Relaxed structures: Rh2PtNi

In Rh2PtNi, one Ni atom in 8 was replaced by Li, Co or Cu. All runs used one cell of 32 atoms, in which the atoms and the lattice relaxed.

Rh2PtNi (P4/mmm), spin-polarized, relaxed in r2SCAN:
{"group": "P4/mmm", "cell": {"a": 3.766, "c": 3.808}, "sites": [["Ni", "1a", 0, 0, 0], ["Pt", "1c", 0.5, 0.5, 0], ["Rh", "2e", 0, 0.5, 0.5]]}

Li substituting for Ni in Rh2PtNi (P4/mmm), 1 in 8, spin-polarized, relaxed in r2SCAN:
{"group": "I4/mmm", "cell": {"a": 10.655, "c": 7.615}, "sites": [["Li", "2a", 0, 0, 0], ["Ni", "2b", 0, 0, 0.5], ["Ni", "4c", 0, 0.5, 0], ["Ni", "8h", 0.2485, 0.2485, 0], ["Pt", "8i", 0, 0.25, 0], ["Pt", "8j", 0, 0.2501, 0.5], ["Rh", "16k", 0.1248, 0.3752, 0.25], ["Rh", "16m", 0.1257, 0.1257, 0.2512]]}

Li substituting for Ni in Rh2PtNi (P4/mmm), 1 in 8, spin-polarized, relaxed in PBEsol:
{"group": "I4/mmm", "cell": {"a": 10.592, "c": 7.56}, "sites": [["Li", "2a", 0, 0, 0], ["Ni", "2b", 0, 0, 0.5], ["Ni", "4c", 0, 0.5, 0], ["Ni", "8h", 0.2482, 0.2482, 0], ["Pt", "8i", 0, 0.2495, 0], ["Pt", "8j", 0, 0.25, 0.5], ["Rh", "16k", 0.1248, 0.3752, 0.25], ["Rh", "16m", 0.1257, 0.1257, 0.2513]]}

Co substituting for Ni in Rh2PtNi (P4/mmm), 1 in 8, spin-polarized, relaxed in r2SCAN:
{"group": "I4/mmm", "cell": {"a": 10.665, "c": 7.602}, "sites": [["Co", "2a", 0, 0, 0], ["Ni", "2b", 0, 0, 0.5], ["Ni", "4c", 0, 0.5, 0], ["Ni", "8h", 0.2496, 0.2496, 0], ["Pt", "8i", 0, 0.2499, 0], ["Pt", "8j", 0, 0.2498, 0.5], ["Rh", "16k", 0.1249, 0.3751, 0.25], ["Rh", "16m", 0.1248, 0.1248, 0.2495]]}

Co substituting for Ni in Rh2PtNi (P4/mmm), 1 in 8, spin-polarized, relaxed in PBEsol:
{"group": "I4/mmm", "cell": {"a": 10.592, "c": 7.558}, "sites": [["Co", "2a", 0, 0, 0], ["Ni", "2b", 0, 0, 0.5], ["Ni", "4c", 0, 0.5, 0], ["Ni", "8h", 0.2496, 0.2496, 0], ["Pt", "8i", 0, 0.2495, 0], ["Pt", "8j", 0, 0.2498, 0.5], ["Rh", "16k", 0.125, 0.375, 0.25], ["Rh", "16m", 0.1248, 0.1248, 0.2497]]}

Cu substituting for Ni in Rh2PtNi (P4/mmm), 1 in 8, spin-polarized, relaxed in r2SCAN:
{"group": "I4/mmm", "cell": {"a": 10.657, "c": 7.624}, "sites": [["Cu", "2a", 0, 0, 0], ["Ni", "2b", 0, 0, 0.5], ["Ni", "4c", 0, 0.5, 0], ["Ni", "8h", 0.2499, 0.2499, 0], ["Pt", "8i", 0, 0.2514, 0], ["Pt", "8j", 0, 0.2499, 0.5], ["Rh", "16k", 0.1249, 0.3751, 0.25], ["Rh", "16m", 0.1257, 0.1257, 0.2507]]}

Cu substituting for Ni in Rh2PtNi (P4/mmm), 1 in 8, spin-polarized, relaxed in PBEsol:
{"group": "I4/mmm", "cell": {"a": 10.598, "c": 7.564}, "sites": [["Cu", "2a", 0, 0, 0], ["Ni", "2b", 0, 0, 0.5], ["Ni", "4c", 0, 0.5, 0], ["Ni", "8h", 0.2495, 0.2495, 0], ["Pt", "8i", 0, 0.2507, 0], ["Pt", "8j", 0, 0.2502, 0.5], ["Rh", "16k", 0.1248, 0.3752, 0.25], ["Rh", "16m", 0.1257, 0.1257, 0.2511]]}
